Computed properties of ZrTi4S10 (P-3m1)

The starting structure is that of HfTi4Se10 (P-3m1), with Se replaced by S and Hf replaced by Zr.

We optimised the atoms and lattice with plane-wave r2SCAN+D3(BJ) in our DFT code, keeping the symmetry. We then ran the hybrid HSE06+D3(BJ) (VASP) and the hybrid HISS (our DFT code) on the result. For comparison we relaxed it with rVV10 (our DFT code).

Computing times, on virtual CPUs of a shared AMD EPYC server
Method | k-points | One run
r2SCAN+D3(BJ) (our DFT code) | 10×10×1 | 32 s on 1 CPU
rVV10 (our DFT code) | 10×10×1 | 28 s on 1 CPU
r2SCAN-L (VASP) | 10×10×1 | not given
HISS (our DFT code) | 6×6×1 | 59 s on 2 CPUs
HSE06+D3(BJ) (VASP) | 6×6×1 | not given
One run is the wall time to compute the 15-atom cell from scratch, at fixed geometry with those k-points, plus any analysis of its bands, orbitals and charges, which differs between methods.

The formation energy's elemental references include the S8 molecule. HISS is a doubly range-separated hybrid on PBE, with exact exchange only at middle range.

Band gap (eV): r2SCAN+D3(BJ) gives 0.30, HSE06+D3(BJ) gives 0.83, rVV10 gives 0.07, HISS gives 1.18
Formation energy (eV/atom): r2SCAN+D3(BJ) gives −1.626, rVV10 gives −1.477
Volume per atom (Å³): r2SCAN+D3(BJ) gives 19.81, rVV10 gives 20.26
Bulk modulus (GPa): r2SCAN+D3(BJ) gives 42, rVV10 gives 41
Shear modulus (GPa): r2SCAN+D3(BJ) gives 30, rVV10 gives 27
Highest phonon at Γ (cm⁻¹): rVV10 gives 367

In r2SCAN+D3(BJ) the gap is indirect; the valence edge is mainly S p; the conduction edge is mainly Ti d. Local-orbital LDA in the program SIESTA disagrees on the volume per atom, giving 18.03 Å³. The tight-binding model GFN1-xTB has no result, as it failed a test of convergence.

At 0 K, rVV10 finds no imaginary vibration at the zone centre.

The crystal is trigonal, P-3m1 (No. 164), with a = 3.464 Å, c = 28.586 Å. Its sites are S 2d (2/3, 1/3, 0.2484), 2d (2/3, 1/3, 0.0506), 2d (1/3, 2/3, 0.1472), 2d (1/3, 2/3, 0.3449), 2d (2/3, 1/3, 0.4463); Ti 2c (0, 0, 0.2966), 2c (0, 0, 0.0989); Zr 1b (0, 0, 1/2).